Computed properties of PbCaSn2O6 (P4/mmm)

This crystal was modelled from SrCaTi2O6 (P4/mmm; itself made from SrTiO3 by substitution) by replacing Ti by Hf, then replacing Sr by Pb, then replacing Hf by Sn.

Method
The geometry is from PBEsol (Quantum ESPRESSO, 80 Ry cutoff) under symmetry constraints. Single-point runs followed with the hybrid HSE06@PBE (GPAW) and r2SCAN (VASP). Values from the machine-learned potential SevenNet-l3i5 follow a separate relaxation.

Computing times, on virtual CPUs of a shared server
Method | k-points | One run
PBEsol (Quantum ESPRESSO) | 5×5×7 | 1.9 min on 4 CPUs
r2SCAN (VASP) | 5×5×7 | not given
HSE06@PBE (GPAW) | 3×3×4 | not given
SevenNet-l3i5 | n/a | 1.3 s on 1 CPU
One run is the wall time to compute the 10-atom cell from scratch, at fixed geometry with those k-points, plus any analysis of its bands, orbitals and charges, which differs between methods.

A machine-learned potential finds that this structure, once disturbed, distorts and gains at least 100 meV per atom. Spin-orbit coupling is left out of the properties listed below, though the crystal holds Pb.

Properties
Property | Method and value
Band gap (eV) | PBEsol gives 1.50, HSE06@PBE gives 3.39, r2SCAN gives 2.35
Formation energy (eV/atom) | PBEsol gives −1.759, SevenNet-l3i5 gives −1.704
Volume per atom (Å³) | PBEsol gives 13.30, SevenNet-l3i5 gives 13.74
Harmonic-mean electron mass (m_e) | r2SCAN gives 0.265

In PBEsol the gap is nearly direct; the valence edge is mainly O p; the conduction edge is mainly Sn s and O s.

Stability
At 0 K, SevenNet-l3i5 finds it unstable, with imaginary vibration at the zone centre (down to 201i cm⁻¹).

Structure
The crystal is tetragonal (P4/mmm). Its primitive cell in POSCAR format:
PbCaSn2O6
1.0
5.7313 0 0
0 5.7313 0
0 0 4.0501
O Ca Sn Pb
6 1 2 1
Direct
0.7568 0.2432 0.5
0.7568 0.7568 0.5
0.5 0 0
0.2432 0.7568 0.5
0.2432 0.2432 0.5
0 0.5 0
0 0 0
0.5 0 0.5
0 0.5 0.5
0.5 0.5 0

Sn has 6 O at 2.03 Å.